Relaxed structures: HgMg2Zn2SeTe4

Biaxial strain was applied to HgMg2Zn2SeTe4 in the (010) plane. Positive strain is tensile. Indices refer to the conventional cell of the ordered crystal (Cm). On the hexagonal axes of the simpler crystal in which Mg and Zn aren't told apart, (010) is of the type {11-20}. The atoms and the rest of the lattice relaxed, so that the only stress is the imposed one.

HgMg2Zn2SeTe4 (Cm), relaxed in r2SCAN (VASP):
{"group": "Cm", "cell": {"a": 36.117, "b": 4.416, "c": 7.684, "beta": 93.76}, "sites": [["Hg", "2a", 0.4488, 0.5, 0.6553], ["Hg", "2a", 0.449, 0, 0.1486], ["Mg", "2a", 0.0518, 0, 0.3502], ["Mg", "2a", 0.1525, 0, 0.0511], ["Mg", "2a", 0.2548, 0, 0.7547], ["Mg", "2a", 0.3415, 0, 0.4452], ["Se", "2a", 0.3223, 0.5, 0.2656], ["Se", "2a", 0.3258, 0, 0.7841], ["Te", "2a", 0.0269, 0, 0.6839], ["Te", "2a", 0.027, 0.5, 0.1605], ["Te", "2a", 0.126, 0.5, 0.8635], ["Te", "2a", 0.1289, 0, 0.3871], ["Te", "2a", 0.2275, 0.5, 0.568], ["Te", "2a", 0.2294, 0, 0.0869], ["Te", "2a", 0.4163, 0.5, 0.9752], ["Te", "2a", 0.4189, 0, 0.4732], ["Zn", "2a", 0.0521, 0.5, 0.8439], ["Zn", "2a", 0.1537, 0.5, 0.5507], ["Zn", "2a", 0.2538, 0.5, 0.2513], ["Zn", "2a", 0.3431, 0.5, 0.9513]]}

HgMg2Zn2SeTe4 (Cm), -1% biaxial strain in the (010) plane, relaxed in r2SCAN (VASP):
{"group": "Cm", "cell": {"a": 35.757, "b": 4.454, "c": 7.607, "beta": 93.77}, "sites": [["Hg", "2a", 0.4486, 0, 0.1442], ["Hg", "2a", 0.4488, 0.5, 0.65], ["Mg", "2a", 0.0516, 0, 0.3495], ["Mg", "2a", 0.1523, 0, 0.0507], ["Mg", "2a", 0.2547, 0, 0.7548], ["Mg", "2a", 0.3411, 0, 0.4446], ["Se", "2a", 0.3227, 0.5, 0.2665], ["Se", "2a", 0.326, 0, 0.7848], ["Te", "2a", 0.0271, 0.5, 0.1625], ["Te", "2a", 0.0272, 0, 0.6857], ["Te", "2a", 0.1262, 0.5, 0.8654], ["Te", "2a", 0.1291, 0, 0.389], ["Te", "2a", 0.2277, 0.5, 0.5704], ["Te", "2a", 0.2296, 0, 0.0893], ["Te", "2a", 0.4164, 0.5, 0.9735], ["Te", "2a", 0.4188, 0, 0.4723], ["Zn", "2a", 0.052, 0.5, 0.8441], ["Zn", "2a", 0.1536, 0.5, 0.5504], ["Zn", "2a", 0.2538, 0.5, 0.2516], ["Zn", "2a", 0.343, 0.5, 0.9508]]}

HgMg2Zn2SeTe4 (Cm), -1% biaxial strain in the (010) plane, relaxed in PBEsol (VASP):
{"group": "Cm", "cell": {"a": 35.499, "b": 4.431, "c": 7.578, "beta": 93.68}, "sites": [["Hg", "2a", 0.4484, 0.5, 0.6517], ["Hg", "2a", 0.4486, 0, 0.1449], ["Mg", "2a", 0.0514, 0, 0.3498], ["Mg", "2a", 0.1521, 0, 0.0493], ["Mg", "2a", 0.2552, 0, 0.7554], ["Mg", "2a", 0.341, 0, 0.4439], ["Se", "2a", 0.3226, 0.5, 0.2647], ["Se", "2a", 0.327, 0, 0.7867], ["Te", "2a", 0.0268, 0, 0.6867], ["Te", "2a", 0.027, 0.5, 0.1608], ["Te", "2a", 0.1259, 0.5, 0.8628], ["Te", "2a", 0.1293, 0, 0.3895], ["Te", "2a", 0.2277, 0.5, 0.5699], ["Te", "2a", 0.2298, 0, 0.0906], ["Te", "2a", 0.4166, 0.5, 0.9752], ["Te", "2a", 0.4191, 0, 0.4729], ["Zn", "2a", 0.0517, 0.5, 0.843], ["Zn", "2a", 0.1535, 0.5, 0.5493], ["Zn", "2a", 0.2535, 0.5, 0.2521], ["Zn", "2a", 0.3429, 0.5, 0.9508]]}

HgMg2Zn2SeTe4 (Cm), +1% biaxial strain in the (010) plane, relaxed in r2SCAN (VASP):
{"group": "Cm", "cell": {"a": 36.479, "b": 4.381, "c": 7.761, "beta": 93.77}, "sites": [["Hg", "2a", 0.449, 0.5, 0.6583], ["Hg", "2a", 0.4493, 0, 0.1518], ["Mg", "2a", 0.0519, 0, 0.3512], ["Mg", "2a", 0.1527, 0, 0.0517], ["Mg", "2a", 0.255, 0, 0.7547], ["Mg", "2a", 0.3418, 0, 0.4449], ["Se", "2a", 0.322, 0.5, 0.2645], ["Se", "2a", 0.3256, 0, 0.7831], ["Te", "2a", 0.0267, 0, 0.6829], ["Te", "2a", 0.0268, 0.5, 0.1594], ["Te", "2a", 0.1257, 0.5, 0.8625], ["Te", "2a", 0.1287, 0, 0.3854], ["Te", "2a", 0.2271, 0.5, 0.5665], ["Te", "2a", 0.2293, 0, 0.085], ["Te", "2a", 0.4164, 0.5, 0.9752], ["Te", "2a", 0.4189, 0, 0.4731], ["Zn", "2a", 0.0522, 0.5, 0.8449], ["Zn", "2a", 0.1534, 0.5, 0.5515], ["Zn", "2a", 0.2537, 0.5, 0.252], ["Zn", "2a", 0.3435, 0.5, 0.9512]]}

HgMg2Zn2SeTe4 (Cm), +1% biaxial strain in the (010) plane, relaxed in PBEsol (VASP):
{"group": "Cm", "cell": {"a": 36.216, "b": 4.354, "c": 7.731, "beta": 93.68}, "sites": [["Hg", "2a", 0.0508, 0.5, 0.851], ["Hg", "2a", 0.0513, 0, 0.3431], ["Mg", "2a", 0.1581, 0.5, 0.554], ["Mg", "2a", 0.2448, 0.5, 0.2437], ["Mg", "2a", 0.3475, 0.5, 0.9489], ["Mg", "2a", 0.4483, 0.5, 0.6482], ["Se", "2a", 0.1736, 0.5, 0.2141], ["Se", "2a", 0.1779, 0, 0.7364], ["Te", "2a", 0.0806, 0.5, 0.5288], ["Te", "2a", 0.0835, 0, 0.0259], ["Te", "2a", 0.2705, 0.5, 0.9126], ["Te", "2a", 0.2728, 0, 0.4338], ["Te", "2a", 0.3711, 0.5, 0.6133], ["Te", "2a", 0.3746, 0, 0.14], ["Te", "2a", 0.4734, 0, 0.8424], ["Te", "2a", 0.4737, 0.5, 0.316], ["Zn", "2a", 0.1566, 0, 0.047], ["Zn", "2a", 0.2462, 0, 0.7466], ["Zn", "2a", 0.3464, 0, 0.4487], ["Zn", "2a", 0.4482, 0, 0.1555]]}

HgMg2Zn2SeTe4 (Cm), +2% biaxial strain in the (010) plane, relaxed in r2SCAN (VASP):
{"group": "Cm", "cell": {"a": 36.841, "b": 4.349, "c": 7.838, "beta": 93.77}, "sites": [["Hg", "2a", 0.4492, 0.5, 0.661], ["Hg", "2a", 0.4495, 0, 0.1542], ["Mg", "2a", 0.052, 0, 0.353], ["Mg", "2a", 0.1529, 0, 0.0526], ["Mg", "2a", 0.2551, 0, 0.7544], ["Mg", "2a", 0.3421, 0, 0.4444], ["Se", "2a", 0.3218, 0.5, 0.2633], ["Se", "2a", 0.3254, 0, 0.782], ["Te", "2a", 0.0266, 0, 0.6832], ["Te", "2a", 0.0266, 0.5, 0.1594], ["Te", "2a", 0.1256, 0.5, 0.8617], ["Te", "2a", 0.1286, 0, 0.3845], ["Te", "2a", 0.2269, 0.5, 0.5644], ["Te", "2a", 0.2292, 0, 0.0832], ["Te", "2a", 0.4163, 0.5, 0.9749], ["Te", "2a", 0.419, 0, 0.4729], ["Zn", "2a", 0.0523, 0.5, 0.8469], ["Zn", "2a", 0.1534, 0.5, 0.5522], ["Zn", "2a", 0.2538, 0.5, 0.2516], ["Zn", "2a", 0.3437, 0.5, 0.9503]]}

HgMg2Zn2SeTe4 (Cm), +2% biaxial strain in the (010) plane, relaxed in PBEsol (VASP):
{"group": "Cm", "cell": {"a": 36.575, "b": 4.321, "c": 7.807, "beta": 93.68}, "sites": [["Hg", "2a", 0.0507, 0.5, 0.8484], ["Hg", "2a", 0.0511, 0, 0.3399], ["Mg", "2a", 0.1577, 0.5, 0.5542], ["Mg", "2a", 0.2448, 0.5, 0.2439], ["Mg", "2a", 0.3474, 0.5, 0.9483], ["Mg", "2a", 0.4482, 0.5, 0.6462], ["Se", "2a", 0.1739, 0.5, 0.2151], ["Se", "2a", 0.178, 0, 0.7376], ["Te", "2a", 0.0805, 0.5, 0.5287], ["Te", "2a", 0.0836, 0, 0.0259], ["Te", "2a", 0.2707, 0.5, 0.9145], ["Te", "2a", 0.273, 0, 0.4362], ["Te", "2a", 0.3712, 0.5, 0.6147], ["Te", "2a", 0.3748, 0, 0.1415], ["Te", "2a", 0.4737, 0, 0.8424], ["Te", "2a", 0.4739, 0.5, 0.3157], ["Zn", "2a", 0.1564, 0, 0.0475], ["Zn", "2a", 0.2461, 0, 0.7472], ["Zn", "2a", 0.3463, 0, 0.4486], ["Zn", "2a", 0.4481, 0, 0.1535]]}

HgMg2Zn2SeTe4 (Cm), +2% biaxial strain in the (010) plane, other dimensions held, relaxed in r2SCAN (VASP):
{"group": "Cm", "cell": {"a": 36.841, "b": 4.416, "c": 7.838, "beta": 93.77}, "sites": [["Hg", "2a", 0.4489, 0, 0.151], ["Hg", "2a", 0.4492, 0.5, 0.6575], ["Mg", "2a", 0.0518, 0, 0.352], ["Mg", "2a", 0.1528, 0, 0.0524], ["Mg", "2a", 0.2549, 0, 0.7538], ["Mg", "2a", 0.3421, 0, 0.4443], ["Se", "2a", 0.322, 0.5, 0.2642], ["Se", "2a", 0.3254, 0, 0.7826], ["Te", "2a", 0.0266, 0.5, 0.1606], ["Te", "2a", 0.0269, 0, 0.6845], ["Te", "2a", 0.1258, 0.5, 0.8632], ["Te", "2a", 0.1286, 0, 0.3859], ["Te", "2a", 0.227, 0.5, 0.5655], ["Te", "2a", 0.2294, 0, 0.0847], ["Te", "2a", 0.4165, 0.5, 0.9739], ["Te", "2a", 0.4192, 0, 0.473], ["Zn", "2a", 0.0522, 0.5, 0.8471], ["Zn", "2a", 0.1532, 0.5, 0.552], ["Zn", "2a", 0.2538, 0.5, 0.2513], ["Zn", "2a", 0.3437, 0.5, 0.9504]]}

HgMg2Zn2SeTe4 (Cm), +2% biaxial strain in the (010) plane, other dimensions held, relaxed in PBEsol (VASP):
{"group": "Cm", "cell": {"a": 36.575, "b": 4.391, "c": 7.807, "beta": 93.68}, "sites": [["Hg", "2a", 0.0512, 0.5, 0.8508], ["Hg", "2a", 0.0512, 0, 0.3428], ["Mg", "2a", 0.1578, 0.5, 0.5546], ["Mg", "2a", 0.2449, 0.5, 0.2444], ["Mg", "2a", 0.3474, 0.5, 0.949], ["Mg", "2a", 0.4483, 0.5, 0.6476], ["Se", "2a", 0.1739, 0.5, 0.2144], ["Se", "2a", 0.1779, 0, 0.7366], ["Te", "2a", 0.0802, 0.5, 0.528], ["Te", "2a", 0.0834, 0, 0.0262], ["Te", "2a", 0.2705, 0.5, 0.9129], ["Te", "2a", 0.2729, 0, 0.4348], ["Te", "2a", 0.3711, 0.5, 0.6135], ["Te", "2a", 0.3747, 0, 0.1401], ["Te", "2a", 0.4736, 0.5, 0.3147], ["Te", "2a", 0.4737, 0, 0.8414], ["Zn", "2a", 0.1564, 0, 0.0477], ["Zn", "2a", 0.2462, 0, 0.7475], ["Zn", "2a", 0.3465, 0, 0.4492], ["Zn", "2a", 0.4482, 0, 0.1538]]}
